Relaxed structures: Ba2HfO4

In Ba2HfO4, one Hf atom in 5 was replaced by V, Lu or Ta. All runs used one cell of 35 atoms, in which the atoms and the lattice relaxed.

Ba2HfO4 (I4/mmm), relaxed in r2SCAN (VASP):
{"group": "I4/mmm", "cell": {"a": 4.153, "c": 13.475}, "sites": [["Ba", "4e", 0, 0, 0.3523], ["Hf", "2a", 0, 0, 0], ["O", "4c", 0, 0.5, 0], ["O", "4e", 0, 0, 0.1556]]}

V substituting for Hf in Ba2HfO4 (I4/mmm), 1 in 5, spin-polarized, relaxed in r2SCAN (VASP):
{"group": "I4/m", "cell": {"a": 9.228, "c": 13.397}, "sites": [["Ba", "4e", 0, 0, 0.3527], ["Ba", "16i", 0.0986, 0.7024, 0.1456], ["Hf", "8h", 0.1037, 0.6994, 0.5], ["O", "4c", 0, 0.5, 0], ["O", "4e", 0, 0, 0.141], ["O", "8h", 0.0976, 0.1997, 0.5], ["O", "8h", 0.099, 0.1955, 0], ["O", "16i", 0.1018, 0.7024, 0.3437], ["V", "2a", 0, 0, 0]]}

V substituting for Hf in Ba2HfO4 (I4/mmm), 1 in 5, spin-polarized, relaxed in PBEsol (VASP):
{"group": "I4/m", "cell": {"a": 9.181, "c": 13.254}, "sites": [["Ba", "4e", 0, 0, 0.3531], ["Ba", "16i", 0.0987, 0.7025, 0.1453], ["Hf", "8h", 0.1043, 0.6993, 0.5], ["O", "4c", 0, 0.5, 0], ["O", "4e", 0, 0, 0.1422], ["O", "8h", 0.0971, 0.1998, 0.5], ["O", "8h", 0.0987, 0.1945, 0], ["O", "16i", 0.1026, 0.7026, 0.3424], ["V", "2a", 0, 0, 0]]}

Lu substituting for Hf in Ba2HfO4 (I4/mmm), 1 in 5, spin-polarized, relaxed in r2SCAN (VASP):
{"group": "I4/m", "cell": {"a": 9.366, "c": 13.424}, "sites": [["Ba", "4e", 0, 0, 0.3543], ["Ba", "16i", 0.1005, 0.6987, 0.1467], ["Hf", "8h", 0.0983, 0.7002, 0.5], ["Lu", "2a", 0, 0, 0], ["O", "4c", 0, 0.5, 0], ["O", "4e", 0, 0, 0.1625], ["O", "8h", 0.1009, 0.1978, 0.5], ["O", "8h", 0.1037, 0.2068, 0], ["O", "16i", 0.0957, 0.7003, 0.3437]]}

Lu substituting for Hf in Ba2HfO4 (I4/mmm), 1 in 5, spin-polarized, relaxed in PBEsol (VASP):
{"group": "I4/m", "cell": {"a": 9.321, "c": 13.271}, "sites": [["Ba", "4e", 0, 0, 0.3541], ["Ba", "16i", 0.1, 0.6997, 0.1464], ["Hf", "8h", 0.0981, 0.7001, 0.5], ["Lu", "2a", 0, 0, 0], ["O", "4c", 0, 0.5, 0], ["O", "4e", 0, 0, 0.1639], ["O", "8h", 0.1011, 0.1981, 0.5], ["O", "8h", 0.1035, 0.2066, 0], ["O", "16i", 0.096, 0.7002, 0.3424]]}

Ta substituting for Hf in Ba2HfO4 (I4/mmm), 1 in 5, spin-polarized, relaxed in r2SCAN (VASP):
{"group": "I4/m", "cell": {"a": 9.27, "c": 13.445}, "sites": [["Ba", "4e", 0, 0, 0.3525], ["Ba", "16i", 0.1006, 0.6984, 0.1476], ["Hf", "8h", 0.1011, 0.6999, 0.5], ["O", "4c", 0, 0.5, 0], ["O", "4e", 0, 0, 0.1496], ["O", "8h", 0.0986, 0.2002, 0.5], ["O", "8h", 0.099, 0.1964, 0], ["O", "16i", 0.1018, 0.7002, 0.3443], ["Ta", "2a", 0, 0, 0]]}

Ta substituting for Hf in Ba2HfO4 (I4/mmm), 1 in 5, spin-polarized, relaxed in PBEsol (VASP):
{"group": "I4/m", "cell": {"a": 9.227, "c": 13.295}, "sites": [["Ba", "4e", 0, 0, 0.3529], ["Ba", "16i", 0.1007, 0.6982, 0.1472], ["Hf", "8h", 0.1013, 0.6999, 0.5], ["O", "4c", 0, 0.5, 0], ["O", "4e", 0, 0, 0.151], ["O", "8h", 0.0985, 0.2002, 0.5], ["O", "8h", 0.0988, 0.1959, 0], ["O", "16i", 0.1022, 0.7, 0.3429], ["Ta", "2a", 0, 0, 0]]}
